Tetragonal MgRh5P from first principles

MgRh5P was built from MgPt5P (P4/mmm) by replacing Pt by Rh.

The geometry is from r2SCAN (VASP, 450 eV cutoff) under symmetry constraints. Values from PBEsol (Quantum ESPRESSO), the machine-learned potential SevenNet-l3i5 and MS-B86bl (VASP) follow a separate relaxation.

Computing times, on virtual CPUs of a shared AMD EPYC server
Method | k-points | One run
r2SCAN (VASP) | 9×9×5 | not given
r2SCAN (GPAW) | 9×9×5 | 1.7 min on 6 CPUs
PBEsol (Quantum ESPRESSO) | 9×9×5 | not given
LAK (VASP) | 9×9×5 | not given
MS-B86bl (VASP) | 9×9×5 | not given
SevenNet-l3i5 | n/a | under 1 s on 1 CPU
One run is the wall time to compute the 7-atom cell from scratch, at fixed geometry with those k-points, plus any analysis of its bands, orbitals and charges, which differs between methods.

The formation energy's elemental references include orthorhombic P. MS-B86bl is a meta-GGA “made simple”, meant for molecules on metals. The density of states is a broadened average over interpolated bands, and can be 20% or more from the value at the Fermi level itself.

Method | Formation energy (eV/atom) | Volume per atom (Å³) | Bulk modulus (GPa) | Density of states at E_F (states/eV per atom)
r2SCAN | −0.404 | 14.21 | n/a | 0.70
PBEsol | −0.358 | 14.02 | n/a | 0.83
SevenNet-l3i5 | −0.422 | 14.77 | 195 | n/a
MS-B86bl | −0.357 | 14.18 | n/a | 0.69

It has no band gap in r2SCAN, and the states at the Fermi level are mainly Rh d.

At 0 K, SevenNet-l3i5 finds no imaginary vibration in a supercell of 56 atoms.

data_MgRh5P
_symmetry_space_group_name_H-M 'P4/mmm'
_symmetry_Int_Tables_number 123
_cell_length_a 3.925
_cell_length_b 3.925
_cell_length_c 6.456
_cell_angle_alpha 90
_cell_angle_beta 90
_cell_angle_gamma 90
loop_
_atom_site_label
_atom_site_fract_x
_atom_site_fract_y
_atom_site_fract_z
Mg1 0 0 0
P1 0.5 0.5 0.5
Rh1 0.5 0.5 0
Rh2 0 0.5 0.2927